Tetragonal RbCs2TeH from first principles

RbCs2TeH was modelled from RbK2TeH (P4/mmm) by replacing K by Cs.

Method
VASP relaxed the cell in HSE06, with PBE PAW potentials (H, Rb_sv, Te_GW, Cs_sv), a 520 eV cutoff, Gaussian smearing of 0.02 eV, 25% exact exchange screened at 0.2 1/Å. A copy was also relaxed with r2SCAN (VASP) and the machine-learned potential MACE-MPA-0.

Computing times, on virtual CPUs of a shared Intel Xeon server
Method | k-points | One run
HSE06 (VASP) | 5×5×5 | 4.6 min on 12 CPUs
r2SCAN (VASP) | 5×5×5 | 1.9 min on 1 CPU
mBJ (VASP) | 5×5×5 | 1.9 min on 1 CPU
LMBJ (VASP) | 5×5×5 | 1.8 min on 1 CPU
DD-r2SCANH (VASP) | 3×3×3 | 2.1 min on 1 CPU
MACE-MPA-0 | n/a | under 1 s on 1 CPU
One run is the wall time to compute the 5-atom cell from scratch, at fixed geometry with those k-points, plus any analysis of its bands, orbitals and charges, which differs between methods. One run of DD-r2SCANH (VASP) leaves out the run for its permittivity.

A machine-learned potential finds that this structure, once disturbed, distorts and gains at least 9 meV per atom. Spin-orbit coupling is left out of the properties listed below, though the crystal holds Te.

Structure
data_RbCs2TeH
_symmetry_space_group_name_H-M 'P4/mmm'
_symmetry_Int_Tables_number 123
_cell_length_a 5.9
_cell_length_b 5.9
_cell_length_c 5.731
_cell_angle_alpha 90
_cell_angle_beta 90
_cell_angle_gamma 90
loop_
_atom_site_label
_atom_site_fract_x
_atom_site_fract_y
_atom_site_fract_z
H1 0 0 0.5
Cs1 0 0.5 0.5
Rb1 0 0 0
Te1 0.5 0.5 0

Stability
At 0 K, PBEsol in the program Quantum ESPRESSO finds no imaginary vibration at the zone centre, though PBEsol in the program VASP finds a vibration that is very soft or unstable.

Properties
Method | Band gap (eV) | Formation energy (eV/atom) | Volume per atom (Å³) | Bulk modulus (GPa)
HSE06 | 2.68 | −0.734 | 39.90 | n/a
r2SCAN | 2.32 | −0.844 | 39.54 | n/a
MACE-MPA-0 | n/a | −0.677 | 39.69 | 16

In HSE06 the valence edge is mainly Te p. LDA in the program ABINIT disagrees on the volume per atom, giving 34.87 Å³. The hybrid DD-r2SCANH in the program VASP disagrees on the band gap, giving 3.54 eV.